Relaxed structures: CeTe

In CeTe, every Ce atom was replaced by Sn, La or Bi. Each began in the structure of CeTe, and the atoms and the lattice relaxed within its symmetry.

LaTe (Fm-3m), held on the lattice of CeTe, relaxed in PBEsol (VASP):
{"group": "Fm-3m", "cell": {"a": 6.232}, "sites": [["La", "4a", 0, 0, 0], ["Te", "4b", 0, 0, 0.5]]}
